Relaxed structures: Zr3In

One point defect at a time was put into Zr3In: In-on-Zr antisite (site 2 of 2); Zr-on-In antisite (site 1 of 2). The perfect cell has 32 atoms. Its lattice was held, and the atoms relaxed.

Zr3In (P63/mmc), relaxed in r2SCAN:
{"group": "P6_3/mmc", "cell": {"a": 6.31, "c": 10.363}, "sites": [["In", "2a", 0, 0, 0], ["In", "2c", "1/3", "2/3", 0.25], ["Zr", "6g", 0, 0.5, 0], ["Zr", "6h", 0.1646, 0.3293, 0.75]]}

Zr3In (P63/mmc), relaxed in PBEsol:
{"group": "P6_3/mmc", "cell": {"a": 6.229, "c": 10.242}, "sites": [["In", "2a", 0, 0, 0], ["In", "2c", "1/3", "2/3", 0.25], ["Zr", "6g", 0, 0.5, 0], ["Zr", "6h", 0.165, 0.3299, 0.75]]}

Zr3In (P63/mmc), relaxed in r2SCAN+D3(BJ)-ATM:
{"group": "P6_3/mmc", "cell": {"a": 6.284, "c": 10.323}, "sites": [["In", "2a", 0, 0, 0], ["In", "2c", "1/3", "2/3", 0.25], ["Zr", "6g", 0, 0.5, 0], ["Zr", "6h", 0.1646, 0.3292, 0.75]]}

A neutral In-on-Zr antisite (site 2 of 2) in Zr3In (P63/mmc), 32-atom cell, relaxed in r2SCAN:
{"group": "Amm2", "cell": {"a": 20.725, "b": 6.31, "c": 10.929}, "sites": [["In", "2a", 0, 0, 0.3248], ["In", "2a", 0, 0, 0.8213], ["In", "2b", 0.5, 0, 0.3365], ["In", "4c", 0.1254, 0, 0.9985], ["In", "4c", 0.2502, 0, 0.6692], ["In", "4c", 0.3751, 0, 0.0034], ["Zr", "2b", 0.5, 0, 0.8385], ["Zr", "4c", 0.1291, 0, 0.4992], ["Zr", "4c", 0.2497, 0, 0.1686], ["Zr", "4c", 0.3755, 0, 0.5033], ["Zr", "4d", 0, 0.2464, 0.5718], ["Zr", "4e", 0.5, 0.247, 0.0857], ["Zr", "8f", 0.1247, 0.2491, 0.7463], ["Zr", "8f", 0.25, 0.2453, 0.92], ["Zr", "8f", 0.3751, 0.2497, 0.2535]]}

A neutral In-on-Zr antisite (site 2 of 2) in Zr3In (P63/mmc), 32-atom cell, relaxed in PBEsol:
{"group": "Amm2", "cell": {"a": 20.484, "b": 6.229, "c": 10.789}, "sites": [["In", "2a", 0, 0, 0.3267], ["In", "2a", 0, 0, 0.8239], ["In", "2b", 0.5, 0, 0.3361], ["In", "4c", 0.125, 0, 0.9984], ["In", "4c", 0.2503, 0, 0.6688], ["In", "4c", 0.3751, 0, 0.003], ["Zr", "2b", 0.5, 0, 0.8379], ["Zr", "4c", 0.1287, 0, 0.4991], ["Zr", "4c", 0.25, 0, 0.1685], ["Zr", "4c", 0.3754, 0, 0.5027], ["Zr", "4d", 0, 0.2459, 0.5746], ["Zr", "4e", 0.5, 0.2477, 0.0854], ["Zr", "8f", 0.1248, 0.2492, 0.7463], ["Zr", "8f", 0.25, 0.2459, 0.9194], ["Zr", "8f", 0.3751, 0.2498, 0.253]]}

A neutral In-on-Zr antisite (site 2 of 2) in Zr3In (P63/mmc), 32-atom cell, relaxed in r2SCAN+D3(BJ)-ATM:
{"group": "Amm2", "cell": {"a": 20.646, "b": 6.284, "c": 10.884}, "sites": [["In", "2a", 0, 0, 0.325], ["In", "2a", 0, 0, 0.8217], ["In", "2b", 0.5, 0, 0.3365], ["In", "4c", 0.1253, 0, 0.9984], ["In", "4c", 0.2502, 0, 0.6691], ["In", "4c", 0.3751, 0, 0.0034], ["Zr", "2b", 0.5, 0, 0.8385], ["Zr", "4c", 0.1291, 0, 0.4991], ["Zr", "4c", 0.2497, 0, 0.1685], ["Zr", "4c", 0.3755, 0, 0.5033], ["Zr", "4d", 0, 0.2465, 0.5721], ["Zr", "4e", 0.5, 0.2469, 0.0856], ["Zr", "8f", 0.1246, 0.2491, 0.7463], ["Zr", "8f", 0.25, 0.2452, 0.92], ["Zr", "8f", 0.3751, 0.2497, 0.2535]]}

A neutral Zr-on-In antisite (site 1 of 2) in Zr3In (P63/mmc), 32-atom cell, relaxed in r2SCAN:
{"group": "P-3m1", "cell": {"a": 6.31, "c": 20.725}, "sites": [["In", "1b", 0, 0, 0.5], ["In", "2c", 0, 0, 0.2505], ["In", "2d", "1/3", "2/3", 0.1248], ["In", "2d", "1/3", "2/3", 0.6251], ["Zr", "1a", 0, 0, 0], ["Zr", "3e", 0, 0.5, 0], ["Zr", "3f", 0, 0.5, 0.5], ["Zr", "6i", 0.0005, 0.5003, 0.2501], ["Zr", "6i", 0.1649, 0.3297, 0.3751], ["Zr", "6i", 0.1649, 0.3299, 0.8752]]}

A neutral Zr-on-In antisite (site 1 of 2) in Zr3In (P63/mmc), 32-atom cell, relaxed in PBEsol:
{"group": "P-3m1", "cell": {"a": 6.229, "c": 20.484}, "sites": [["In", "1b", 0, 0, 0.5], ["In", "2c", 0, 0, 0.2504], ["In", "2d", "1/3", "2/3", 0.1249], ["In", "2d", "1/3", "2/3", 0.6251], ["Zr", "1a", 0, 0, 0], ["Zr", "3e", 0, 0.5, 0], ["Zr", "3f", 0, 0.5, 0.5], ["Zr", "6i", 0.0003, 0.5002, 0.2499], ["Zr", "6i", 0.165, 0.3301, 0.8751], ["Zr", "6i", 0.1651, 0.3303, 0.375]]}

A neutral Zr-on-In antisite (site 1 of 2) in Zr3In (P63/mmc), 32-atom cell, relaxed in r2SCAN+D3(BJ)-ATM:
{"group": "P-3m1", "cell": {"a": 6.284, "c": 20.646}, "sites": [["In", "1b", 0, 0, 0.5], ["In", "2c", 0, 0, 0.2505], ["In", "2d", "1/3", "2/3", 0.1248], ["In", "2d", "1/3", "2/3", 0.6251], ["Zr", "1a", 0, 0, 0], ["Zr", "3e", 0, 0.5, 0], ["Zr", "3f", 0, 0.5, 0.5], ["Zr", "6i", 0.0005, 0.5002, 0.2501], ["Zr", "6i", 0.1648, 0.3296, 0.3751], ["Zr", "6i", 0.1649, 0.3299, 0.8751]]}
